Relaxed structures: Ti2Mo8Ge3Si3

One point defect at a time was put into Ti2Mo8Ge3Si3: Si vacancy (site 2 of 2); Ge vacancy (next to 2 Ge and 8 Mo). The perfect cell has 32 atoms. Its lattice was held, and the atoms relaxed.

Ti2Mo8Ge3Si3 (P1), relaxed in r2SCAN:
32
Lattice="-2.4588 6.8995 0 2.4588 0 6.9154 9.8353 0 0" pbc="T T T"
Si 2.459 2.295 0.004
Si 7.376 2.295 0.004
Si 0 4.605 0.004
Si 4.918 4.605 0.004
Mo -0.001 2.414 1.316
Mo 4.916 2.414 1.316
Mo 2.459 4.486 1.316
Mo 7.377 4.486 1.316
Ge 4.918 0 2.311
Ge 9.836 0 2.311
Mo 2.46 1.367 2.379
Mo 7.377 1.367 2.379
Mo 0 5.532 2.379
Mo 4.918 5.532 2.379
Ge 1.229 3.449 3.463
Ge 3.688 3.45 3.464
Ge 6.147 3.449 3.463
Ge 8.606 3.45 3.464
Si 2.459 0 4.586
Si 7.377 0 4.586
Mo 4.918 1.35 4.564
Mo 9.835 1.35 4.564
Mo 2.458 5.549 4.564
Mo 7.376 5.549 4.564
Mo 2.458 2.382 5.589
Mo 7.376 2.382 5.589
Mo 4.919 4.517 5.589
Mo 9.837 4.517 5.589
Ti 3.693 0 6.897
Ti 6.142 0 6.897
Ti 8.611 0 6.897
Ti 11.06 0 6.897

Ti2Mo8Ge3Si3 (started in P1), relaxed in PBEsol (doubtful: it relaxed to a cell whose proportions differ from the given one's by over 8%):
{"group": "C2", "cell": {"a": 4.887, "b": 13.765, "c": 7.289, "beta": 109.59}, "sites": [["Ge", "2a", 0, 0.2496, 0], ["Ge", "2a", 0, 0.7496, 0], ["Ge", "2b", 0, 0.8329, 0.5], ["Mo", "4c", 0.0978, 0.6703, 0.6957], ["Mo", "4c", 0.0988, 0.3277, 0.6976], ["Mo", "4c", 0.1726, 0.0962, 0.8454], ["Mo", "4c", 0.1748, 0.9045, 0.8497], ["Si", "2b", 0, 0.1681, 0.5], ["Si", "4c", 0.1665, 0.4997, 0.8329], ["Ti", "4c", 0.2491, 0.5013, 0.5]]}

A neutral Si vacancy (site 2 of 2) in Ti2Mo8Ge3Si3 (P1), 32-atom cell, relaxed in r2SCAN:
31
Lattice="-2.4588 6.8995 0 2.4588 0 6.9154 9.8353 0 0" pbc="T T T"
Si 7.392 2.311 0.006
Si 4.928 4.634 0
Mo 0.013 2.461 1.2
Mo 4.91 2.41 1.301
Mo 2.476 4.473 1.275
Mo 7.356 4.523 1.306
Ge 9.839 0.06 2.306
Ge 2.452 6.886 2.295
Mo 2.462 1.358 2.383
Mo 7.377 1.394 2.367
Mo 4.927 5.53 2.378
Mo -0.018 5.591 2.415
Ge 8.607 3.469 3.433
Ge 1.23 3.478 3.457
Ge 3.688 3.468 3.492
Ge 6.147 3.457 3.473
Si 2.467 0.013 4.619
Si 7.369 0.001 4.586
Mo 4.921 1.324 4.551
Mo 9.828 1.385 4.579
Mo 2.465 5.58 4.55
Mo 7.366 5.563 4.559
Mo 7.372 2.382 5.609
Mo 9.818 4.526 5.601
Mo 2.468 2.378 5.655
Mo 4.929 4.509 5.65
Ti 8.6 0.012 6.897
Ti 11.067 0.016 6.899
Si 4.908 2.203 6.913
Ti 3.653 6.741 6.899
Ti 1.266 6.754 6.901

A neutral Si vacancy (site 2 of 2) in Ti2Mo8Ge3Si3 (P1), 32-atom cell, relaxed in PBEsol (doubtful: it relaxed to a cell whose proportions differ from the given one's by over 8%):
31
Lattice="-2.4435 6.8669 0 2.4435 0 6.8826 9.7739 0 0" pbc="T T T"
Si 7.338 2.306 0.008
Mo 0.009 2.464 1.198
Mo 4.882 2.396 1.305
Mo 2.457 4.448 1.279
Mo 7.317 4.504 1.309
Ge 9.78 0.065 2.292
Ge 2.435 6.849 2.289
Mo 2.446 1.351 2.372
Mo 7.331 1.378 2.361
Mo 4.897 5.51 2.369
Mo -0.018 5.557 2.402
Ge 8.554 3.449 3.42
Ge 1.222 3.456 3.439
Ge 3.665 3.449 3.472
Ge 6.109 3.441 3.455
Mo 4.889 1.321 4.526
Mo 2.449 5.543 4.531
Mo 7.321 5.539 4.53
Si 2.454 0.019 4.595
Mo 9.769 1.373 4.555
Si 4.877 6.866 4.57
Mo 2.451 2.386 5.629
Mo 7.327 2.371 5.574
Mo 4.893 4.484 5.612
Mo 9.762 4.503 5.563
Ti 8.545 0.009 6.867
Ti 10.997 0.014 6.864
Si 4.883 2.201 6.879
Si 7.34 4.604 6.881
Ti 1.26 6.722 6.866
Ti 3.63 6.713 6.869

A neutral Ge vacancy (next to 2 Ge and 8 Mo) in Ti2Mo8Ge3Si3 (P1), 32-atom cell, relaxed in r2SCAN:
31
Lattice="-2.4588 6.8995 0 2.4588 0 6.9154 9.8353 0 0" pbc="T T T"
Si 7.366 2.293 0.007
Si -0.015 4.613 0.006
Si 4.942 4.599 -0.001
Mo -0.041 2.408 1.307
Mo 4.931 2.418 1.334
Mo 2.455 4.474 1.323
Mo 7.41 4.497 1.315
Ge 9.844 0.003 2.313
Ge 2.452 6.896 2.314
Mo 2.446 1.392 2.381
Mo 7.409 1.351 2.379
Mo -0.026 5.549 2.37
Mo 4.928 5.509 2.386
Ge 3.686 3.45 3.462
Ge 6.37 3.446 3.469
Ge 1.005 3.454 3.457
Mo 4.921 1.366 4.549
Si 7.396 0.002 4.594
Mo 9.808 1.341 4.568
Mo 2.459 5.533 4.555
Mo 7.397 5.56 4.568
Si -0.023 6.896 4.58
Mo 2.445 2.399 5.572
Mo 7.407 2.375 5.603
Mo 4.919 4.504 5.578
Mo 9.818 4.522 5.602
Ti 3.689 0.014 6.882
Ti 11.061 0.005 6.904
Si 4.923 2.292 6.913
Ti 3.683 6.898 6.895
Ti 6.156 6.881 6.913

A neutral Ge vacancy (next to 2 Ge and 8 Mo) in Ti2Mo8Ge3Si3 (P1), 32-atom cell, relaxed in PBEsol (doubtful: it relaxed to a cell whose proportions differ from the given one's by over 8%):
31
Lattice="-2.4435 6.8669 0 2.4435 0 6.8826 9.7739 0 0" pbc="T T T"
Si 7.321 2.284 0.006
Si -0.013 4.587 0.003
Si 4.907 4.573 0.001
Mo -0.041 2.399 1.306
Mo 4.903 2.408 1.338
Mo 2.436 4.453 1.326
Mo 7.364 4.474 1.314
Ge 9.781 0.002 2.301
Ge 2.438 6.864 2.302
Mo 7.366 1.342 2.372
Mo 2.428 1.383 2.375
Mo -0.028 5.526 2.362
Mo 4.899 5.485 2.381
Ge 0.988 3.437 3.44
Ge 3.664 3.433 3.445
Ge 6.342 3.43 3.452
Mo 9.744 1.336 4.541
Mo 4.894 1.359 4.522
Mo 2.44 5.507 4.526
Mo 7.353 5.533 4.541
Si 7.347 0.001 4.574
Si -0.019 6.865 4.561
Mo 2.428 2.389 5.537
Mo 4.891 4.481 5.544
Mo 7.361 2.366 5.572
Mo 9.754 4.498 5.569
Ti 3.666 0.014 6.851
Ti 10.992 0.005 6.871
Si 4.892 2.286 6.881
Ti 6.117 6.849 6.881
Ti 3.66 6.866 6.863
